Computed properties of Cs2Li2SeTe (P4mm)

This crystal was modelled from K2Li2SeTe (P4mm) by replacing K by Cs.

Method
r2SCAN: meta-GGA DFT (VASP), gave the structure
HSE06: hybrid DFT (VASP), at the r2SCAN geometry
PBEsol: plane-wave DFT (Quantum ESPRESSO), relaxed for itself
PET-MAD-S 1.6: machine-learned potential, relaxed for itself

Computing times, on virtual CPUs of a shared Intel Xeon server
Method | k-points | One run
r2SCAN (VASP) | 6×6×3 | not given
PBEsol (Quantum ESPRESSO) | 6×6×3 | 3.5 min on 1 CPU
MS-PBEl (VASP) | 6×6×3 | not given
TPSSh (VASP) | 3×3×2 | not given
HSE06 (VASP) | 4×4×2 | not given
PET-MAD-S 1.6 | n/a | under 1 s on 1 CPU
One run is the wall time to compute the 6-atom cell from scratch, at fixed geometry with those k-points, plus any analysis of its bands, orbitals and charges, which differs between methods. Semilocal runs correct the energies, forces and stresses of HSE06 (VASP) for a coarse k-mesh, and a single run's time leaves them out.

Spin-orbit coupling is left out of the properties listed below, though the crystal holds Te. The HSE06 k-mesh is coarse, which can put its gap about 0.05 eV off.

Properties
Band gap (eV): r2SCAN gives 2.70, HSE06 gives 3.11, PBEsol gives 2.27
Formation energy (eV/atom): r2SCAN gives −1.318, PBEsol gives −1.135, PET-MAD-S 1.6 gives −1.323
Volume per atom (Å³): r2SCAN gives 32.20, PBEsol gives 30.76, PET-MAD-S 1.6 gives 31.87
Mean static permittivity: PBEsol gives 9.4
Bulk modulus (GPa): PBEsol gives 19, PET-MAD-S 1.6 gives 19
Harmonic-mean electron mass (m_e): HSE06 gives 0.388
Harmonic-mean hole mass (m_e): r2SCAN gives 0.92, HSE06 gives 0.86, PBEsol gives 0.80

In r2SCAN the gap is direct; the valence edge is mainly Te p and Se p; the conduction edge is mainly Cs d.

Stability
At 0 K, r2SCAN finds no imaginary vibration at the zone centre.

Structure
data_Cs2Li2SeTe
_symmetry_space_group_name_H-M 'P4mm'
_symmetry_Int_Tables_number 99
_cell_length_a 4.862
_cell_length_b 4.862
_cell_length_c 8.174
_cell_angle_alpha 90
_cell_angle_beta 90
_cell_angle_gamma 90
loop_
_atom_site_label
_atom_site_fract_x
_atom_site_fract_y
_atom_site_fract_z
Li1 0 0.5 0.6819
Cs1 0 0 0.004
Cs2 0.5 0.5 0.3156
Se1 0.5 0.5 0.8399
Te1 0 0 0.4987